Relaxed structures from a DFT study of P on O's site in ZrO2 (Pca21)

They can include metastable forms and reference structures, such as a clean host or a free molecule. Learned potentials proposed many of the starting structures, and made any amorphous part.

A periodic cell (O63PZr32, charge +3), relaxed in r2SCAN:
96
Lattice="10.5722 0 0 5.2861 -10.1442 0 5.2861 0 -10.1948" pbc="T T T"
Zr 10.772 -3.922 -10.181
O 19.924 -10.026 -8.995
P 10.292 -7.498 -9.039
O 6.732 -0.155 -8.95
O 14.7 -9.982 -8.924
O 17.259 -5.288 -8.892
O 12.077 -5.219 -8.854
O 14.674 -4.919 -8.899
O 9.263 -4.806 -8.908
O 11.99 -0.259 -8.932
O 8.751 -7.399 -8.468
O 16.624 -7.943 -8.409
O 13.882 -7.312 -8.394
O 5.972 -2.87 -8.381
O 13.923 -2.182 -8.403
O 11.232 -3 -8.265
O 8.636 -2.131 -8.29
Zr 7.704 -3.832 -7.667
Zr 18.273 -9.068 -7.648
Zr 13.177 -9.049 -7.634
Zr 15.7 -6.269 -7.619
Zr 13.152 -3.84 -7.601
Zr 5.13 -1.177 -7.649
Zr 10.448 -1.232 -7.625
Zr 10.464 -5.717 -7.411
O 14.466 -9.953 -6.39
O 9.177 -9.914 -6.404
O 6.514 -5.244 -6.364
O 11.81 -0.161 -6.381
O 6.512 -0.128 -6.411
O 14.462 -4.9 -6.337
O 9.11 -4.692 -6.279
O 11.895 -5.103 -6.206
O 12.474 -7.866 -5.99
O 7.238 -7.921 -5.871
O 9.893 -7.15 -5.941
O 4.581 -2.186 -5.864
O 15.148 -7.275 -5.805
O 7.19 -2.832 -5.845
O 12.528 -2.786 -5.8
O 9.923 -2.097 -5.714
Zr 10.745 -8.887 -5.159
Zr 16.059 -8.941 -5.083
Zr 8.11 -6.246 -5.105
Zr 5.464 -3.867 -5.098
Zr 8.081 -1.176 -5.118
Zr 13.429 -1.147 -5.088
Zr 13.402 -6.258 -5.048
Zr 10.79 -3.755 -4.946
O 14.629 -9.932 -3.875
O 6.713 -0.169 -3.861
O 12.019 -0.161 -3.855
O 9.403 -9.934 -3.838
O 6.736 -5.281 -3.803
O 9.395 -4.89 -3.788
O 14.698 -4.881 -3.799
O 12.071 -5.229 -3.74
O 11.359 -7.89 -3.391
O 8.688 -7.286 -3.336
O 6.044 -2.888 -3.274
O 3.404 -2.184 -3.277
O 8.676 -2.222 -3.304
O 6.027 -7.988 -3.209
O 14.001 -7.259 -3.22
O 11.358 -2.888 -3.172
Zr 10.402 -1.198 -2.667
Zr 7.854 -8.976 -2.562
Zr 13.053 -8.956 -2.602
Zr 5.201 -6.235 -2.591
Zr 10.437 -6.249 -2.561
Zr 5.172 -1.177 -2.584
Zr 7.794 -3.905 -2.54
Zr 13.145 -3.876 -2.499
O 14.476 -9.992 -1.383
O 1.411 -0.428 -1.394
O 9.23 -9.978 -1.276
O 11.778 -5.254 -1.25
O 3.905 -5.002 -1.259
O 9.16 -4.891 -1.252
O 6.561 -0.187 -1.296
O 6.526 -5.322 -1.233
O 12.533 -7.931 -0.777
O 9.855 -7.3 -0.772
O 7.199 -8.054 -0.687
O 7.243 -2.925 -0.705
O 4.624 -2.244 -0.736
O 9.918 -2.141 -0.742
O 2.031 -2.997 -0.601
O 4.646 -7.343 -0.449
Zr 5.532 -9.379 -0.225
Zr 8.095 -1.211 -0.051
Zr 10.761 -8.979 -0.027
Zr 8.124 -6.29 0.001
Zr 13.235 -6.177 -0.042
Zr 10.713 -3.867 -0.008
Zr 2.91 -1.248 -0.009

A periodic cell (O127PZr64, charge +5), relaxed in r2SCAN:
192
Lattice="0 10.1442 10.1948 0 10.1442 -10.1948 -10.5722 10.1442 0" pbc="T T T"
O -3.874 15.03 -8.897
O -6.517 15.41 -8.913
O -0.657 10.433 -8.663
O -1.766 12.949 -8.378
O -7.217 18.106 -8.422
Zr -8.075 16.377 -7.689
Zr -5.471 14.051 -7.643
Zr -2.871 11.386 -7.53
P -10.377 21.384 -7.533
Zr -0.164 8.503 -7.322
O -9.238 20.251 -7.343
O -4.075 15.045 -6.358
O -6.738 15.415 -6.365
O -1.518 10.129 -6.316
O -6.66 20.351 -6.23
O -8.924 17.681 -6.074
O -6.08 17.987 -5.867
O -3.352 12.362 -5.79
O -5.996 13.046 -5.83
O -0.738 13.26 -5.791
O -3.379 17.432 -5.811
O -8.75 22.484 -5.785
O -0.87 7.799 -5.623
Zr -5.175 11.358 -5.06
Zr -7.755 14.018 -5.11
Zr -2.517 14.124 -5.104
Zr -5.129 16.385 -5.078
Zr -2.616 8.916 -5.011
Zr -10.411 16.285 -5.033
Zr -7.727 18.994 -4.974
Zr -0.109 11.6 -4.864
O -9.222 20.174 -4.085
O -1.245 5.267 -3.799
O -3.912 9.982 -3.772
O -6.515 10.335 -3.799
O -1.295 10.298 -3.771
O -9.156 15.007 -3.809
O -3.868 15.029 -3.788
O -6.522 15.404 -3.81
O -1.258 15.423 -3.818
O -3.845 20.108 -3.781
O -6.495 20.433 -3.759
O -9.171 25.176 -3.811
O -1.802 12.901 -3.431
O -4.55 12.368 -3.265
O -7.2 13.007 -3.307
O -9.795 17.438 -3.337
O -4.571 17.42 -3.274
O -7.191 18.068 -3.267
O -7.167 23.121 -3.349
O -1.972 7.955 -3.189
O -1.912 18.11 -3.248
O -9.81 22.53 -3.193
Zr -0.176 3.911 -2.569
Zr -0.19 8.945 -2.57
Zr -5.444 8.976 -2.56
Zr -2.809 16.411 -2.561
Zr -8.07 21.444 -2.581
Zr -2.83 6.252 -2.517
Zr -8.048 11.342 -2.548
Zr -2.825 11.333 -2.518
Zr -5.442 14.043 -2.54
Zr -0.186 14.084 -2.526
Zr -8.098 16.378 -2.517
Zr -5.403 19.114 -2.49
O -9.337 20.091 -1.367
O -1.434 5.274 -1.258
O -1.418 10.346 -1.254
O -9.366 15.068 -1.276
O -4.064 15.05 -1.255
O -6.696 15.432 -1.273
O -1.433 15.396 -1.276
O -9.341 25.149 -1.275
O -4.072 9.962 -1.244
O -6.691 10.331 -1.245
O -4.04 20.103 -1.223
O -6.695 20.493 -1.245
O -1.409 20.5 -1.137
O -0.74 2.95 -0.772
O -8.653 12.406 -0.777
O -6.021 13.033 -0.756
O -3.361 17.432 -0.753
O -8.635 27.538 -0.766
O -3.375 7.262 -0.691
O -6.002 7.934 -0.749
O -0.713 7.976 -0.731
O -3.374 12.357 -0.728
O -0.731 13.025 -0.739
O -8.635 17.42 -0.719
O -5.995 18.112 -0.718
O -0.73 18.074 -0.727
O -8.621 22.451 -0.738
O -3.337 22.507 -0.718
O -5.981 23.162 -0.717
Zr -10.401 11.468 -0.23
Zr -2.51 3.925 0.006
Zr -5.12 6.224 0.002
Zr -7.652 8.859 -0.036
Zr -2.492 8.986 0.005
Zr -5.137 11.348 0.007
Zr -2.476 14.028 0.016
Zr -7.756 14.107 -0.042
Zr -10.416 16.449 -0.003
Zr -5.127 16.426 -0.012
Zr -2.49 19.019 0.012
Zr -7.753 19.124 0.006
Zr -10.404 21.466 -0.027
Zr -5.096 21.486 0.027
Zr -7.771 24.137 0
Zr -10.405 26.503 -0.046
O -1.271 5.313 1.272
O -3.903 9.963 1.301
O -6.588 10.37 1.342
O -1.231 10.36 1.292
O -9.181 15.021 1.288
O -3.872 15.05 1.281
O -1.212 15.416 1.284
O -6.51 15.502 1.274
O -9.145 20.113 1.259
O -3.689 20.161 1.323
O -6.442 20.472 1.306
O -9.145 25.167 1.278
O -9.609 12.269 1.723
O -7.139 13.166 1.703
O -9.788 27.574 1.659
O -4.61 7.266 1.821
O -1.948 7.997 1.838
O -4.598 12.355 1.813
O -9.875 17.409 1.846
O -4.516 17.47 1.769
O -7.226 18.13 1.844
O -9.864 22.489 1.805
O -4.532 22.517 1.845
O -7.207 23.161 1.832
O -1.951 13.043 1.851
O -1.852 18.095 1.852
Zr -2.849 6.332 2.542
Zr -5.411 14.118 2.494
Zr -0.217 4.105 2.568
Zr -5.453 8.943 2.57
Zr -0.171 8.993 2.556
Zr -2.828 11.332 2.559
Zr -0.167 14.014 2.553
Zr -8.089 16.437 2.562
Zr -2.831 16.375 2.56
Zr -5.45 19.098 2.586
Zr -8.102 21.474 2.56
Zr -7.554 11.645 2.866
O -1.424 5.368 3.796
O -4.085 15.032 3.841
O -9.356 15.068 3.841
O -6.708 15.345 3.838
O -1.436 15.394 3.836
O -9.331 25.226 3.826
O -4.076 9.948 3.862
O -1.444 10.366 3.864
O -9.375 20.114 3.854
O -4.142 20.149 3.875
O -6.747 20.489 3.856
O -6.189 12.797 4.118
O -3.431 17.419 4.317
O -0.708 7.994 4.396
O -3.419 12.362 4.376
O -0.707 13.042 4.411
O -8.641 17.41 4.394
O -6.033 18.082 4.361
O -8.665 22.491 4.387
Zr -2.465 8.965 5.12
Zr -2.498 14.022 5.107
Zr -7.811 14.068 5.139
Zr -5.151 16.402 5.115
Zr -10.414 16.454 5.115
Zr -7.787 19.117 5.109
Zr -10.428 21.474 5.137
Zr -5.079 11.289 5.165
O -3.882 15.026 6.391
O -6.524 15.375 6.378
O -1.209 10.332 6.451
O -9.141 20.097 6.452
O -4.552 12.335 6.926
O -1.931 13.024 6.918
O -9.864 17.405 6.94
O -4.569 17.432 6.89
O -7.207 18.094 6.925
O -9.882 22.447 7.012
Zr -8.075 16.4 7.641
Zr -0.148 8.933 7.689
Zr -2.788 11.339 7.679
Zr -5.446 14.025 7.663
O -4.067 15.021 8.943
O -6.707 15.386 8.927
O -9.313 20.071 9.116

A periodic cell (O63PZr32, charge +5), relaxed in r2SCAN:
96
Lattice="10.5722 0 0 5.2861 -10.1442 0 5.2861 0 -10.1948" pbc="T T T"
O 14.685 -9.984 -8.957
O 9.157 -4.703 -8.986
O 6.613 -0.074 -8.975
O 19.911 -9.88 -8.924
O 11.873 -5.358 -8.932
O 17.214 -5.259 -8.932
O 14.566 -5.004 -8.912
O 11.991 -0.207 -8.932
O 16.46 -7.966 -8.371
O 8.569 -7.255 -8.439
O 11.25 -2.979 -8.352
O 5.934 -2.87 -8.379
O 13.9 -2.183 -8.397
O 8.521 -1.992 -8.251
O 13.533 -7.268 -8.153
Zr 13.229 -9.427 -7.66
Zr 10.002 -6.095 -7.743
Zr 13.1 -3.869 -7.696
Zr 7.674 -3.784 -7.678
Zr 5.066 -1.161 -7.665
Zr 18.283 -8.995 -7.644
Zr 15.782 -6.213 -7.584
Zr 10.486 -1.26 -7.646
P 12.214 -7.001 -7.308
O 12.098 -5.627 -6.512
O 9.122 -9.974 -6.385
O 6.558 -5.252 -6.377
O 9.185 -4.832 -6.382
O 6.532 -0.202 -6.401
O 11.815 -0.226 -6.379
O 14.515 -10.042 -6.318
O 14.521 -4.849 -6.344
O 12.556 -7.936 -6.066
O 9.854 -7.276 -5.924
O 12.496 -3.018 -5.863
O 7.209 -7.953 -5.836
O 15.16 -7.28 -5.797
O 7.223 -2.894 -5.802
O 4.569 -2.174 -5.838
O 9.899 -2.199 -5.786
Zr 10.638 -9 -5.104
Zr 16.062 -8.983 -5.069
Zr 8.089 -6.273 -5.067
Zr 5.477 -3.856 -5.097
Zr 13.364 -1.241 -5.114
Zr 10.716 -3.83 -5.004
Zr 8.101 -1.243 -5.039
Zr 13.592 -6.182 -4.903
O 12.035 -5.226 -3.871
O 6.676 -0.184 -3.864
O 9.336 -9.977 -3.843
O 14.619 -9.952 -3.821
O 6.728 -5.278 -3.814
O 9.371 -4.924 -3.818
O 14.707 -4.886 -3.775
O 12.004 -0.202 -3.836
O 11.336 -7.911 -3.431
O 8.663 -7.298 -3.29
O 6.012 -2.879 -3.265
O 11.283 -2.879 -3.272
O 3.352 -2.207 -3.291
O 8.657 -2.209 -3.275
O 6.005 -7.995 -3.222
O 13.982 -7.272 -3.212
Zr 7.781 -8.985 -2.551
Zr 13.018 -8.987 -2.595
Zr 10.423 -6.284 -2.569
Zr 7.767 -3.896 -2.564
Zr 5.12 -1.195 -2.566
Zr 10.41 -1.179 -2.577
Zr 5.184 -6.289 -2.488
Zr 13.063 -3.873 -2.529
O 9.155 -9.967 -1.283
O 14.44 -9.943 -1.308
O 6.54 -5.255 -1.279
O 11.765 -5.25 -1.306
O 3.868 -4.906 -1.295
O 9.151 -4.872 -1.289
O 1.235 -0.227 -1.311
O 6.523 -0.199 -1.307
O 12.45 -7.931 -0.811
O 7.162 -7.972 -0.655
O 9.796 -7.276 -0.72
O 1.915 -2.913 -0.697
O 7.199 -2.894 -0.709
O 4.538 -2.199 -0.718
O 9.854 -2.168 -0.726
O 4.586 -7.222 -0.607
Zr 5.366 -9.039 -0.158
Zr 8.046 -6.225 -0.107
Zr 13.284 -6.221 -0.091
Zr 2.79 -1.208 -0.059
Zr 10.746 -8.963 -0.046
Zr 5.434 -3.887 -0.043
Zr 10.682 -3.902 -0.018
Zr 8.077 -1.188 -0.043

A periodic cell (O127PZr64, charge +5), relaxed in r2SCAN:
192
Lattice="0 10.1442 10.1948 0 10.1442 -10.1948 -10.5722 10.1442 0" pbc="T T T"
O -9.241 20.217 -8.959
O -1.221 10.405 -8.919
O -3.921 15.006 -8.922
O -6.547 15.461 -8.902
O -1.916 13.017 -8.427
O -7.312 18.255 -8.265
Zr -0.218 8.938 -7.652
Zr -2.849 11.301 -7.63
Zr -5.471 14.047 -7.647
Zr -8.102 16.409 -7.642
O -1.43 10.335 -6.36
O -4.045 15.026 -6.359
O -6.71 15.401 -6.363
O -9.325 20.075 -6.374
O -6.648 20.379 -6.28
O -8.578 22.481 -6.031
O -0.697 13.031 -5.897
O -0.711 7.966 -5.828
O -3.342 12.333 -5.803
O -5.995 13.034 -5.801
O -8.632 17.375 -5.782
O -3.373 17.433 -5.84
O -5.987 18.055 -5.794
Zr -2.491 8.964 -5.088
Zr -5.143 11.338 -5.09
Zr -7.773 14.032 -5.102
Zr -2.502 14.015 -5.053
Zr -10.421 16.391 -5.107
Zr -5.123 16.367 -5.077
Zr -10.488 21.438 -5.066
Zr -7.755 19.004 -4.998
O -1.213 5.27 -3.822
O -3.871 9.968 -3.813
O -6.535 10.329 -3.822
O -1.221 10.34 -3.816
O -9.168 15.013 -3.825
O -3.861 15.012 -3.791
O -6.515 15.397 -3.804
O -1.216 15.374 -3.802
O -9.165 20.122 -3.835
O -3.865 20.095 -3.809
O -6.501 20.477 -3.784
O -9.794 22.54 -3.404
O -1.926 7.973 -3.275
O -1.91 12.991 -3.299
O -9.854 17.415 -3.267
O -4.579 17.399 -3.255
O -1.914 18.059 -3.313
O -4.6 12.334 -3.245
O -7.252 13.042 -3.219
O -7.219 18.102 -3.211
O -7.158 23.163 -3.223
Zr -0.17 3.889 -2.569
Zr -2.79 6.284 -2.552
Zr -5.456 8.979 -2.553
Zr -8.095 11.321 -2.556
Zr -8.108 16.383 -2.563
Zr -0.163 8.956 -2.541
Zr -2.823 11.325 -2.537
Zr -5.461 14.03 -2.525
Zr -0.15 14.021 -2.544
Zr -2.827 16.4 -2.527
Zr -5.426 19.102 -2.516
Zr -8.091 21.445 -2.535
O -1.409 5.256 -1.296
O -4.076 9.955 -1.265
O -6.721 10.343 -1.257
O -1.433 10.334 -1.276
O -9.344 15.029 -1.286
O -6.72 15.431 -1.265
O -1.432 15.408 -1.266
O -9.346 20.11 -1.281
O -4.055 20.11 -1.255
O -9.362 25.187 -1.291
O -4.091 15.03 -1.241
O -6.703 20.49 -1.249
O -0.727 13.021 -0.753
O -8.657 22.5 -0.763
O -3.375 22.499 -0.754
O -0.709 2.905 -0.66
O -3.365 7.267 -0.701
O -6.037 7.951 -0.717
O -0.72 7.97 -0.71
O -3.382 12.35 -0.718
O -6.073 13.035 -0.654
O -8.65 17.393 -0.696
O -3.377 17.401 -0.702
O -5.991 18.107 -0.688
O -0.726 18.122 -0.721
O -5.977 23.191 -0.671
O -8.639 27.539 -0.697
O -8.699 12.312 -0.607
Zr -10.497 11.252 -0.158
Zr -2.537 3.92 -0.073
Zr -7.83 14.079 -0.099
Zr -5.146 6.242 -0.021
Zr -7.768 8.934 -0.039
Zr -2.499 8.98 0.003
Zr -5.107 11.347 -0.02
Zr -2.485 14.048 0
Zr -10.421 16.433 -0.03
Zr -5.149 16.394 0.029
Zr -7.766 19.119 -0.014
Zr -2.507 19.092 -0.008
Zr -10.419 21.478 0.001
Zr -5.133 21.471 0.026
Zr -7.789 24.177 0.017
Zr -10.435 26.545 -0.006
O -1.399 5.406 1.21
O -3.868 9.984 1.291
O -6.461 10.307 1.275
O -1.226 10.352 1.269
O -9.274 14.953 1.275
O -3.873 15.031 1.301
O -6.576 15.275 1.308
O -1.233 15.419 1.281
O -9.156 20.086 1.275
O -3.872 20.087 1.293
O -6.515 20.466 1.294
O -9.172 25.19 1.272
O -4.63 7.248 1.808
O -1.962 13.041 1.825
O -7.218 18.08 1.818
O -1.961 18.131 1.826
O -9.865 22.482 1.818
O -7.224 23.179 1.831
O -9.872 27.578 1.821
O -1.972 8.013 1.877
O -4.699 12.348 1.854
O -9.885 17.352 1.863
O -4.611 17.374 1.861
O -4.564 22.473 1.852
O -7.603 13.006 2.058
Zr -0.546 4.082 2.491
Zr -2.897 6.325 2.535
Zr -0.173 8.986 2.526
Zr -0.162 14.036 2.549
Zr -2.792 16.401 2.542
Zr -8.072 16.458 2.528
Zr -5.377 8.914 2.592
Zr -7.931 10.846 2.565
Zr -2.809 11.348 2.553
Zr -5.365 14.091 2.627
Zr -5.444 19.112 2.56
Zr -8.096 21.471 2.553
P -8.914 13.27 2.916
O -9.029 14.654 3.693
O -1.389 5.339 3.841
O -4.056 9.97 3.843
O -1.421 10.357 3.81
O -4.023 15.035 3.844
O -1.417 15.415 3.827
O -9.347 20.075 3.822
O -4.071 20.111 3.832
O -6.719 20.471 3.835
O -9.347 25.181 3.812
O -6.62 15.458 3.88
O -0.692 8.021 4.411
O -3.361 12.349 4.379
O -6.003 13.017 4.393
O -0.699 13.04 4.393
O -8.673 17.275 4.377
O -3.349 17.421 4.37
O -6.014 18.115 4.389
O -8.641 22.466 4.394
Zr -2.492 8.987 5.083
Zr -5.093 11.323 5.133
Zr -2.459 14.043 5.111
Zr -5.074 16.455 5.109
Zr -7.775 19.095 5.088
Zr -10.409 21.469 5.09
Zr -7.553 14.137 5.313
Zr -10.475 16.547 5.25
O -9.116 15.096 6.32
O -1.247 10.342 6.363
O -3.839 15.047 6.391
O -6.436 15.42 6.448
O -9.162 20.09 6.363
O -4.562 12.337 6.917
O -1.933 13.042 6.949
O -4.566 17.436 6.933
O -7.235 18.096 6.923
O -9.867 17.423 6.979
O -9.89 22.434 6.989
Zr -0.198 8.983 7.618
Zr -2.822 11.34 7.626
Zr -5.381 14.009 7.72
Zr -8.069 16.418 7.692
O -1.427 10.334 8.893
O -4.048 15.054 8.927
O -6.707 15.392 8.945
O -9.353 20.068 8.891

A periodic cell (O63PZr32, charge +5), relaxed in r2SCAN:
96
Lattice="10.5722 0 0 5.2861 -10.1442 0 5.2861 0 -10.1948" pbc="T T T"
O 12.014 -10.119 -9.003
O 20.011 -9.645 -9.042
O 14.672 -9.988 -8.935
O 11.967 -5.334 -8.904
O 17.281 -5.347 -8.923
O 9.31 -4.946 -8.922
O 14.619 -4.858 -8.943
O 11.964 -0.258 -8.916
O 6.018 -2.921 -8.514
O 16.483 -7.922 -8.394
O 13.83 -7.258 -8.389
O 11.279 -2.948 -8.421
O 8.613 -2.202 -8.432
O 14.028 -2.065 -8.374
O 8.775 -7.465 -8.172
P 9.897 -8.602 -7.967
Zr 7.732 -3.912 -7.731
Zr 13.082 -3.822 -7.713
Zr 10.374 -1.281 -7.674
Zr 13.169 -9.008 -7.628
Zr 15.634 -6.183 -7.64
Zr 17.871 -9.021 -7.53
Zr 10.464 -5.991 -7.533
Zr 5.312 -1.46 -7.403
O 9.399 -9.487 -6.739
O 14.421 -9.966 -6.358
O 6.514 -5.217 -6.377
O 9.153 -4.816 -6.401
O 14.433 -4.824 -6.376
O 6.523 -0.105 -6.366
O 11.83 -5.147 -6.346
O 11.677 -0.181 -6.315
O 6.951 -2.682 -6.104
O 12.41 -2.811 -6.006
O 12.474 -7.859 -5.93
O 9.751 -2.231 -5.886
O 7.14 -7.936 -5.759
O 15.117 -7.233 -5.847
O 9.93 -7.122 -5.776
O 4.425 -2.128 -5.744
Zr 8.097 -6.237 -5.112
Zr 13.379 -6.228 -5.095
Zr 5.44 -3.912 -5.07
Zr 10.721 -3.842 -5.088
Zr 8.06 -1.191 -5.122
Zr 10.805 -8.861 -5.022
Zr 15.923 -8.906 -4.993
Zr 13.16 -1.439 -4.789
O 9.319 -10.014 -3.991
O 14.592 -9.988 -3.82
O 6.7 -5.266 -3.834
O 11.971 -5.228 -3.813
O 9.345 -4.864 -3.837
O 14.639 -4.88 -3.81
O 6.721 -0.152 -3.826
O 11.949 -0.098 -3.836
O 11.536 -2.685 -3.53
O 6.087 -2.845 -3.359
O 8.711 -2.27 -3.385
O 8.67 -7.268 -3.346
O 13.949 -7.276 -3.299
O 11.318 -7.955 -3.235
O 3.445 -2.249 -3.155
O 5.963 -8.008 -3.126
Zr 7.858 -8.964 -2.644
Zr 10.405 -6.244 -2.577
Zr 7.788 -3.91 -2.562
Zr 5.185 -1.169 -2.594
Zr 10.38 -1.224 -2.619
Zr 13.083 -8.964 -2.529
Zr 5.144 -6.253 -2.529
Zr 13.083 -3.964 -2.514
O 1.334 -0.316 -1.396
O 9.21 -9.95 -1.347
O 14.506 -10.01 -1.312
O 6.534 -5.255 -1.279
O 11.837 -5.315 -1.287
O 3.884 -4.928 -1.267
O 9.183 -4.904 -1.303
O 6.559 -0.215 -1.284
O 7.275 -7.972 -0.769
O 9.875 -7.27 -0.757
O 1.94 -2.932 -0.754
O 9.857 -2.245 -0.838
O 12.546 -8.007 -0.67
O 4.609 -7.274 -0.657
O 7.244 -2.893 -0.721
O 4.614 -2.192 -0.737
Zr 5.594 -9.046 -0.354
Zr 10.716 -8.994 -0.071
Zr 13.369 -6.279 -0.051
Zr 10.74 -3.921 -0.072
Zr 2.844 -1.202 -0.058
Zr 8.116 -6.258 -0.03
Zr 5.444 -3.904 -0.034
Zr 8.112 -1.239 -0.024

A periodic cell (O127PZr64, charge +5), relaxed in r2SCAN:
192
Lattice="0 10.1442 10.1948 0 10.1442 -10.1948 -10.5722 10.1442 0" pbc="T T T"
O -1.174 10.68 -9.05
O -3.87 14.978 -8.921
O -6.528 15.432 -8.923
O -7.251 18.137 -8.373
O -1.796 12.845 -8.146
P -0.663 11.709 -7.966
Zr -8.096 16.389 -7.696
Zr -5.502 14.103 -7.636
Zr -3.244 11.263 -7.519
Zr -10.563 18.821 -7.358
O -1.143 10.803 -6.74
O -4.067 15.038 -6.366
O -6.735 15.443 -6.371
O -9.32 20.18 -6.343
O -8.906 17.608 -6.049
O -3.398 17.44 -5.869
O -8.688 22.574 -5.934
O -3.417 12.345 -5.771
O -6.013 13.061 -5.832
O -0.657 13.165 -5.754
O -6.072 18.066 -5.838
O -0.879 8.02 -5.696
Zr -7.782 14.046 -5.111
Zr -2.49 14.068 -5.075
Zr -10.439 16.36 -5.064
Zr -5.132 16.409 -5.093
Zr -7.765 19.1 -5.082
Zr -5.216 11.395 -5.002
Zr -10.361 21.566 -4.988
Zr -2.751 8.691 -4.746
O -1.275 10.268 -3.987
O -1.246 5.274 -3.798
O -3.927 10.047 -3.751
O -6.529 10.315 -3.798
O -9.187 15.029 -3.818
O -3.868 15.035 -3.818
O -6.532 15.416 -3.821
O -1.235 15.423 -3.825
O -3.867 20.092 -3.827
O -9.141 20.151 -3.814
O -6.506 20.47 -3.824
O -9.136 25.186 -3.803
O -7.219 13.018 -3.314
O -1.915 13.022 -3.308
O -9.834 17.442 -3.33
O -4.574 17.404 -3.283
O -7.231 18.088 -3.305
O -1.924 18.078 -3.333
O -7.211 23.165 -3.308
O -4.602 12.371 -3.226
O -9.837 22.499 -3.238
O -1.886 7.911 -3.103
Zr -0.13 8.996 -2.573
Zr -8.05 11.313 -2.617
Zr -0.161 14.074 -2.551
Zr -2.806 16.401 -2.567
Zr -5.438 19.097 -2.564
Zr -0.164 3.877 -2.538
Zr -2.815 6.178 -2.515
Zr -5.463 8.971 -2.525
Zr -2.804 11.372 -2.536
Zr -5.463 14.073 -2.535
Zr -8.101 16.405 -2.537
Zr -8.052 21.478 -2.524
O -1.425 5.239 -1.256
O -4.052 9.948 -1.254
O -6.698 10.342 -1.263
O -1.399 10.342 -1.34
O -9.363 15.033 -1.254
O -4.067 15.054 -1.278
O -6.718 15.416 -1.274
O -1.421 15.408 -1.288
O -9.335 20.1 -1.283
O -4.046 20.092 -1.278
O -6.688 20.467 -1.279
O -9.336 25.16 -1.277
O -6.007 7.933 -0.757
O -8.626 12.334 -0.759
O -0.718 18.099 -0.773
O -3.383 7.241 -0.746
O -0.684 7.968 -0.709
O -3.345 12.339 -0.716
O -6.006 13.047 -0.711
O -0.708 13.036 -0.739
O -8.652 17.395 -0.714
O -3.34 17.42 -0.722
O -6.003 18.093 -0.747
O -8.62 22.461 -0.707
O -3.335 22.453 -0.683
O -6.001 23.146 -0.748
O -8.611 27.531 -0.719
O -0.697 2.884 -0.641
Zr -10.308 11.253 -0.366
Zr -2.512 3.894 -0.056
Zr -5.151 21.438 -0.051
Zr -10.404 26.533 -0.064
Zr -5.135 6.244 -0.015
Zr -7.76 8.954 0.005
Zr -2.473 8.969 -0.039
Zr -5.116 11.33 -0.011
Zr -7.761 14.049 -0.019
Zr -2.477 14.043 -0.002
Zr -10.424 16.422 0.005
Zr -5.141 16.397 -0.013
Zr -2.468 19.045 -0.018
Zr -7.778 19.114 -0.023
Zr -10.412 21.483 -0.013
Zr -7.774 24.161 0
O -9.156 10.204 1.209
O -1.232 10.336 1.235
O -1.282 5.202 1.291
O -3.851 9.943 1.276
O -6.466 10.312 1.291
O -9.188 14.957 1.328
O -3.87 15.035 1.261
O -6.528 15.394 1.271
O -1.219 15.446 1.267
O -9.16 20.088 1.264
O -3.921 20.055 1.286
O -6.522 20.485 1.276
O -9.162 25.168 1.272
O -9.827 27.557 1.705
O -4.61 7.235 1.799
O -1.939 7.944 1.795
O -4.606 12.33 1.823
O -7.333 13.003 1.8
O -1.938 13.055 1.833
O -9.89 17.349 1.85
O -4.555 17.416 1.78
O -7.233 18.094 1.79
O -9.876 22.482 1.829
O -4.612 22.523 1.803
O -7.227 23.196 1.841
O -1.841 18.243 1.854
Zr -2.855 6.294 2.52
Zr -5.424 8.945 2.544
Zr -0.168 8.976 2.517
Zr -2.81 11.336 2.521
Zr -5.456 14.024 2.531
Zr -0.166 14.044 2.542
Zr -8.079 16.423 2.549
Zr -2.802 16.416 2.491
Zr -5.513 19.05 2.537
Zr -8.108 21.474 2.539
Zr -7.963 11.276 2.598
Zr -0.138 4.193 2.702
O -1.416 5.353 3.827
O -4.077 9.97 3.819
O -6.687 10.313 3.845
O -1.425 10.355 3.784
O -4.067 15.008 3.788
O -6.718 15.39 3.818
O -1.426 15.45 3.827
O -9.371 20.124 3.791
O -6.729 20.489 3.84
O -9.347 25.227 3.83
O -9.331 15.145 3.89
O -4.129 20.079 3.914
O -6.02 13.004 4.339
O -3.404 17.374 4.26
O -8.649 17.452 4.35
O -6.033 18.058 4.312
O -0.708 8.006 4.378
O -3.344 12.333 4.384
O -0.701 13.076 4.409
O -8.657 22.492 4.396
Zr -5.141 16.363 5.035
Zr -2.498 8.988 5.052
Zr -5.107 11.337 5.1
Zr -2.489 14.035 5.083
Zr -7.758 14.053 5.107
Zr -7.776 19.112 5.074
Zr -10.427 21.471 5.065
Zr -10.405 16.502 5.16
O -1.252 10.35 6.334
O -9.162 20.11 6.315
O -3.894 15.052 6.366
O -6.482 15.417 6.377
O -4.369 17.6 6.681
O -4.572 12.323 6.929
O -9.823 17.411 6.939
O -7.157 18.07 6.892
O -1.956 13.06 6.968
O -9.91 22.407 7.039
Zr -0.199 8.943 7.554
Zr -2.815 11.323 7.622
Zr -5.464 14.011 7.629
Zr -8.052 16.397 7.656
O -9.271 19.989 8.803
O -1.391 10.298 8.866
O -4.048 14.996 8.915
O -6.685 15.382 8.923
